Relaxed structures: LaRu2GeN

Films of LaRu2GeN with (100) faces were cut to different thicknesses. Each has the bulk's composition, and bare surfaces. Indices refer to the conventional cell of the ordered crystal (Cmcm). The in-plane lattice was held at the bulk's, and all atoms relaxed.

The (100) surface of LaRu2GeN (Cmcm), 3.9 Å film, relaxed in r2SCAN:
20
Lattice="7.2695 0 0 0 11.3198 0 0 0 14.9643" pbc="T T F"
Ge 5.452 2.656 6.235
Ge 1.817 8.663 6.235
La 1.817 0.644 6.622
N 0 5.66 6.552
N 3.635 5.66 6.552
La 5.452 10.676 6.622
Ru 0.366 3.893 6.851
Ru 3.269 3.893 6.851
Ru 4 7.427 6.851
Ru 6.904 7.427 6.851
Ru 4 1.767 8.113
Ru 6.904 1.767 8.113
Ru 0.366 9.552 8.113
Ru 3.269 9.552 8.113
La 5.452 5.016 8.342
La 1.817 6.304 8.342
N 0 0 8.413
N 3.635 0 8.413
Ge 1.817 3.004 8.729
Ge 5.452 8.316 8.729

The (100) surface of LaRu2GeN (Cmcm), 3.9 Å film, relaxed in PBEsol:
20
Lattice="7.2331 0 0 0 11.2151 0 0 0 14.9643" pbc="T T F"
Ge 5.425 2.662 6.219
Ge 1.808 8.553 6.219
La 1.808 0.631 6.639
N 0 5.608 6.557
N 3.617 5.608 6.557
La 5.425 10.584 6.639
Ru 0.388 3.846 6.859
Ru 3.229 3.846 6.859
Ru 4.004 7.369 6.859
Ru 6.845 7.369 6.859
Ru 4.004 1.761 8.105
Ru 6.845 1.761 8.105
Ru 0.388 9.454 8.105
Ru 3.229 9.454 8.105
La 5.425 4.977 8.326
La 1.808 6.238 8.326
N 0 0 8.407
N 3.617 0 8.407
Ge 1.808 2.946 8.745
Ge 5.425 8.269 8.745

The (100) surface of LaRu2GeN (Cmcm), 5.9 Å film, relaxed in r2SCAN:
30
Lattice="7.2695 0 0 0 11.3198 0 0 0 16.9284" pbc="T T F"
N 0 5.66 6.387
N 3.635 5.66 6.387
Ge 5.452 2.621 6.471
Ge 1.817 8.698 6.471
Ru 0.333 3.905 6.605
Ru 3.302 3.905 6.605
Ru 3.967 7.415 6.605
Ru 6.937 7.415 6.605
La 1.817 0.563 6.714
La 5.452 10.756 6.714
N 0 0 8.464
N 3.635 0 8.464
Ru 4 1.927 8.464
Ru 6.904 1.927 8.464
Ge 1.817 3.158 8.464
La 5.452 5.098 8.464
La 1.817 6.221 8.464
Ge 5.452 8.162 8.464
Ru 0.365 9.392 8.464
Ru 3.269 9.392 8.464
La 1.817 0.563 10.214
La 5.452 10.756 10.214
Ru 0.333 3.905 10.323
Ru 3.302 3.905 10.323
Ru 3.967 7.415 10.323
Ru 6.937 7.415 10.323
Ge 5.452 2.621 10.458
N 0 5.66 10.542
N 3.635 5.66 10.542
Ge 1.817 8.698 10.458

The (100) surface of LaRu2GeN (Cmcm), 5.9 Å film, relaxed in PBEsol:
30
Lattice="7.2331 0 0 0 11.2151 0 0 0 16.9284" pbc="T T F"
N 0 5.608 6.406
N 3.617 5.608 6.406
Ge 5.425 2.61 6.463
Ge 1.808 8.605 6.463
Ru 0.35 3.857 6.608
Ru 3.266 3.857 6.608
Ru 3.967 7.358 6.608
Ru 6.883 7.358 6.608
La 1.808 0.564 6.728
La 5.425 10.652 6.728
N 0 0 8.464
N 3.617 0 8.464
Ru 3.997 1.903 8.464
Ru 6.853 1.903 8.464
Ge 1.808 3.122 8.464
La 5.425 5.046 8.464
La 1.808 6.169 8.464
Ge 5.425 8.093 8.464
Ru 0.38 9.313 8.464
Ru 3.236 9.313 8.464
La 1.808 0.564 10.2
La 5.425 10.652 10.2
Ru 0.35 3.857 10.321
Ru 3.266 3.857 10.321
Ru 3.967 7.358 10.321
Ru 6.883 7.358 10.321
Ge 5.425 2.61 10.466
N 0 5.608 10.522
N 3.617 5.608 10.522
Ge 1.808 8.605 10.466

The (100) surface of LaRu2GeN (Cmcm), 7.9 Å film, relaxed in r2SCAN:
40
Lattice="7.2695 0 0 0 11.3198 0 0 0 18.8926" pbc="T T F"
Ge 5.452 2.614 6.441
N 0 5.66 6.405
N 3.635 5.66 6.405
Ge 1.817 8.706 6.441
La 1.817 0.605 6.63
La 5.452 10.715 6.63
Ru 0.358 3.914 6.67
Ru 3.277 3.914 6.67
Ru 3.992 7.405 6.67
Ru 6.912 7.405 6.67
N 0 0 8.325
N 3.635 0 8.325
Ru 4.015 1.865 8.383
Ru 6.889 1.865 8.383
La 5.452 5.098 8.426
La 1.817 6.222 8.426
Ru 0.38 9.455 8.383
Ru 3.255 9.455 8.383
Ge 1.817 3.097 8.53
Ge 5.452 8.223 8.53
Ge 5.452 2.563 10.362
Ge 1.817 8.756 10.362
La 1.817 0.562 10.467
Ru 0.38 3.795 10.51
Ru 3.255 3.795 10.51
Ru 4.015 7.525 10.51
Ru 6.889 7.525 10.51
La 5.452 10.758 10.467
N 0 5.66 10.568
N 3.635 5.66 10.568
Ru 3.992 1.746 12.223
Ru 6.912 1.746 12.223
Ru 0.358 9.574 12.223
Ru 3.277 9.574 12.223
La 5.452 5.055 12.262
La 1.817 6.265 12.262
N 0 0 12.488
N 3.635 0 12.488
Ge 1.817 3.046 12.451
Ge 5.452 8.274 12.451

The (100) surface of LaRu2GeN (Cmcm), 7.9 Å film, relaxed in PBEsol:
40
Lattice="7.2331 0 0 0 11.2151 0 0 0 18.8926" pbc="T T F"
Ge 5.425 2.613 6.436
N 0 5.608 6.422
N 3.617 5.608 6.422
Ge 1.808 8.602 6.436
La 1.808 0.597 6.656
Ru 0.377 3.868 6.683
Ru 3.24 3.868 6.683
Ru 3.993 7.347 6.683
Ru 6.856 7.347 6.683
La 5.425 10.618 6.656
N 0 0 8.328
N 3.617 0 8.328
Ru 4.007 1.849 8.385
Ru 6.843 1.849 8.385
La 5.425 5.051 8.44
La 1.808 6.164 8.44
Ru 0.39 9.366 8.385
Ru 3.226 9.366 8.385
Ge 1.808 3.059 8.546
Ge 5.425 8.156 8.546
Ge 5.425 2.549 10.346
Ge 1.808 8.666 10.346
La 1.808 0.556 10.453
Ru 0.39 3.758 10.507
Ru 3.226 3.758 10.507
Ru 4.007 7.457 10.507
Ru 6.843 7.457 10.507
La 5.425 10.659 10.453
N 0 5.608 10.564
N 3.617 5.608 10.564
Ru 3.993 1.739 12.21
Ru 6.856 1.739 12.21
La 5.425 5.011 12.237
La 1.808 6.205 12.237
Ru 0.377 9.476 12.21
Ru 3.24 9.476 12.21
N 0 0 12.47
N 3.617 0 12.47
Ge 1.808 2.994 12.457
Ge 5.425 8.221 12.457
